Monoclinic SrHBr2 from first principles

SrHBr2 was modelled from BaHBr2 (Pm) by replacing Ba by Sr.

r2SCAN: meta-GGA DFT (VASP), gave the structure
HSE06: hybrid DFT (Quantum ESPRESSO), at the r2SCAN geometry
PBEsol: plane-wave DFT (GPAW), relaxed for itself
RPA@r2SCAN: random-phase approximation (VASP), at the r2SCAN geometry

Computing times, on virtual CPUs of a shared Intel Xeon server
Method | k-points | One run
r2SCAN (VASP) | 5×5×3 | not given
r2SCAN (GPAW) | 5×5×3 | 2.6 min on 2 CPUs
PBEsol (GPAW) | 5×5×3 | 65 s on 2 CPUs
rSCAN (GPAW) | 5×5×3 | 2.9 min on 2 CPUs
DD-PBE0 (VASP) | 3×3×2 | not given
HSE06 (Quantum ESPRESSO) | 3×3×2 | not given
RPA@r2SCAN (VASP) | n/a | not given
One run is the wall time to compute the 8-atom cell from scratch, at fixed geometry with those k-points, plus any analysis of its bands, orbitals and charges, which differs between methods. One run of DD-PBE0 (VASP) leaves out the run for its permittivity. The RPA's time for a cell covers about twenty starts of its program, on the primitive cell and several k-meshes, which count as one run.

The formation energy's elemental references include the Br2 molecule. The RPA's numerical error is about 5 meV per atom in a crystal with a clear gap and 15 in one without, or at times three times that, so it doesn't resolve smaller differences.

The crystal is monoclinic (Pm). Its primitive cell in fractional coordinates:
a, b, c = 5.935, 4.706, 8.073 Å; α, β, γ = 90°, 109.08°, 90°
H 0.0164 0 0.4676
H 0.0018 0 0.5559
Br 0.5689 0 0.6531
Br 0.5666 0 0.1588
Br 0.1116 0.5 0.7974
Br 0.112 0.5 0.2771
Sr 0.9962 0 0.9987
Sr 0.6881 0.5 0.4461

Property | Method and value
Band gap (eV) | r2SCAN gives 5.21, HSE06 gives 5.65, PBEsol gives 4.56
Formation energy (eV/atom) | r2SCAN gives −1.896, PBEsol gives −1.721, RPA@r2SCAN gives −1.891
Volume per atom (Å³) | r2SCAN gives 26.63, PBEsol gives 25.32
Bulk modulus (GPa) | r2SCAN gives 22, PBEsol gives 23
Harmonic-mean electron mass (m_e) | r2SCAN gives 0.585, PBEsol gives 0.554
Harmonic-mean hole mass (m_e) | r2SCAN gives 4.01, PBEsol gives 3.81
Shear modulus (GPa) | r2SCAN gives 11, PBEsol gives 11

In r2SCAN the gap is indirect; the valence edge is mainly Br p; the conduction edge is mainly Sr d and Br s.

At 0 K, PBEsol finds no imaginary vibration at the zone centre.